Relaxed structures: Hf3ZrC4

A uniaxial stress strained Hf3ZrC4 along [100]. Positive strain is tensile. Indices refer to the conventional cell of the ordered crystal (Cmmm). On the cubic axes of the simpler crystal in which Zr and Hf aren't told apart, [100] is of the type <110>. The atoms and the rest of the lattice relaxed, so that the only stress is the imposed one.

Hf3ZrC4 (Cmmm), -1.5% uniaxial strain along [100], relaxed in PBEsol (VASP):
{"group": "Cmmm", "cell": {"a": 6.439, "b": 9.264, "c": 3.282}, "sites": [["C", "4h", 0.2476, 0.5, 0.5], ["C", "4i", 0, 0.2512, 0], ["Hf", "2b", 0, 0.5, 0], ["Hf", "4f", 0.25, 0.25, 0.5], ["Zr", "2a", 0, 0, 0]]}

Hf3ZrC4 (Cmmm), +1.5% uniaxial strain along [100], relaxed in PBEsol (VASP):
{"group": "Cmmm", "cell": {"a": 6.635, "b": 9.22, "c": 3.256}, "sites": [["C", "4h", 0.2475, 0.5, 0.5], ["C", "4i", 0, 0.2512, 0], ["Hf", "2b", 0, 0.5, 0], ["Hf", "4f", 0.25, 0.25, 0.5], ["Zr", "2a", 0, 0, 0]]}

Hf3ZrC4 (Cmmm), +3% uniaxial strain along [100], relaxed in PBEsol (VASP):
{"group": "Cmmm", "cell": {"a": 6.733, "b": 9.2, "c": 3.244}, "sites": [["C", "4h", 0.2474, 0.5, 0.5], ["C", "4i", 0, 0.2512, 0], ["Hf", "2b", 0, 0.5, 0], ["Hf", "4f", 0.25, 0.25, 0.5], ["Zr", "2a", 0, 0, 0]]}

Hf3ZrC4 (Cmmm), +3% uniaxial strain along [100], other dimensions held, relaxed in PBEsol (VASP):
{"group": "Cmmm", "cell": {"a": 6.733, "b": 9.244, "c": 3.269}, "sites": [["C", "4h", 0.2474, 0.5, 0.5], ["C", "4i", 0, 0.2512, 0], ["Hf", "2b", 0, 0.5, 0], ["Hf", "4f", 0.25, 0.25, 0.5], ["Zr", "2a", 0, 0, 0]]}
